Relaxed structures: K2NaAlF6

One point defect at a time was put into K2NaAlF6: F vacancy; Al vacancy; K vacancy. The perfect cell has 40 atoms. Its lattice was held, and the atoms relaxed.

A neutral F vacancy in K2NaAlF6 (Fm-3m), 40-atom cell, spin-polarized, relaxed in r2SCAN (VASP):
{"group": "P4mm", "cell": {"a": 8.068, "c": 8.068}, "sites": [["Al", "1a", 0, 0, 0.9992], ["Al", "1b", 0.5, 0.5, 0.0014], ["Al", "2c", 0, 0.5, 0.5001], ["F", "1a", 0, 0, 0.2245], ["F", "1a", 0, 0, 0.775], ["F", "1b", 0.5, 0.5, 0.776], ["F", "2c", 0, 0.5, 0.2756], ["F", "2c", 0, 0.5, 0.7247], ["F", "4e", 0, 0.2245, 0.9997], ["F", "4e", 0, 0.2752, 0.5001], ["F", "4f", 0.2247, 0.5, 0.5002], ["F", "4f", 0.2744, 0.5, 0.0007], ["K", "4d", 0.2465, 0.2465, 0.2496], ["K", "4d", 0.2506, 0.2506, 0.7499], ["Na", "1a", 0, 0, 0.5012], ["Na", "1b", 0.5, 0.5, 0.4965], ["Na", "2c", 0, 0.5, 0.0004]]}

A neutral F vacancy in K2NaAlF6 (Fm-3m), 40-atom cell, spin-polarized, relaxed in PBEsol (VASP):
{"group": "P4mm", "cell": {"a": 8.118, "c": 8.118}, "sites": [["Al", "1a", 0, 0, 0.9988], ["Al", "1b", 0.5, 0.5, 0.9997], ["Al", "2c", 0, 0.5, 0.5002], ["F", "1a", 0, 0, 0.2238], ["F", "1a", 0, 0, 0.7751], ["F", "1b", 0.5, 0.5, 0.7754], ["F", "2c", 0, 0.5, 0.2762], ["F", "2c", 0, 0.5, 0.7244], ["F", "4e", 0, 0.2241, 0.9995], ["F", "4e", 0, 0.2755, 0.5001], ["F", "4f", 0.2242, 0.5, 0.5006], ["F", "4f", 0.2752, 0.5, 0.0015], ["K", "4d", 0.2461, 0.2461, 0.2499], ["K", "4d", 0.2504, 0.2504, 0.7494], ["Na", "1a", 0, 0, 0.5008], ["Na", "1b", 0.5, 0.5, 0.4953], ["Na", "2c", 0, 0.5, 0.0005]]}

A neutral Al vacancy in K2NaAlF6 (Fm-3m), 40-atom cell, spin-polarized, relaxed in r2SCAN (VASP):
{"group": "R32", "cell": {"a": 11.409, "c": 13.973}, "sites": [["Al", "9d", 0, 0.5046, 0], ["F", "18f", 0.0117, 0.7538, 0.2577], ["F", "18f", 0.0233, 0.2574, 0.2572], ["F", "18f", 0.0525, 0.1651, 0.9393], ["F", "18f", 0.0879, 0.9045, 0.4076], ["K", "6c", 0, 0, 0.2327], ["K", "18f", 0.008, 0.5045, 0.2507], ["Na", "3b", 0, 0, 0.5], ["Na", "9e", 0, 0.4928, 0.5]]}

A neutral Al vacancy in K2NaAlF6 (Fm-3m), 40-atom cell, spin-polarized, relaxed in PBEsol (VASP):
{"group": "R32", "cell": {"a": 11.48, "c": 14.06}, "sites": [["Al", "9d", 0, 0.5052, 0], ["F", "18f", 0.0111, 0.7533, 0.2582], ["F", "18f", 0.024, 0.2567, 0.2575], ["F", "18f", 0.0504, 0.1655, 0.9395], ["F", "18f", 0.0878, 0.9036, 0.4081], ["K", "6c", 0, 0, 0.2324], ["K", "18f", 0.009, 0.5045, 0.2513], ["Na", "3b", 0, 0, 0.5], ["Na", "9e", 0, 0.4928, 0.5]]}

A neutral K vacancy in K2NaAlF6 (Fm-3m), 40-atom cell, spin-polarized, relaxed in r2SCAN (VASP):
{"group": "P-43m", "cell": {"a": 8.068}, "sites": [["Al", "4e", 0.2475, 0.2475, 0.7525], ["F", "12i", 0.0217, 0.2464, 0.7536], ["F", "12i", 0.2422, 0.2422, 0.5299], ["K", "1a", 0, 0, 0], ["K", "3c", 0, 0.5, 0.5], ["K", "3d", 0, 0, 0.5], ["Na", "4e", 0.2578, 0.2578, 0.2578]]}

A neutral K vacancy in K2NaAlF6 (Fm-3m), 40-atom cell, spin-polarized, relaxed in PBEsol (VASP):
{"group": "P-43m", "cell": {"a": 8.118}, "sites": [["Al", "4e", 0.2469, 0.2469, 0.7531], ["F", "12i", 0.0216, 0.2459, 0.7541], ["F", "12i", 0.2414, 0.2414, 0.5309], ["K", "1a", 0, 0, 0], ["K", "3c", 0, 0.5, 0.5], ["K", "3d", 0, 0, 0.5], ["Na", "4e", 0.2582, 0.2582, 0.2582]]}
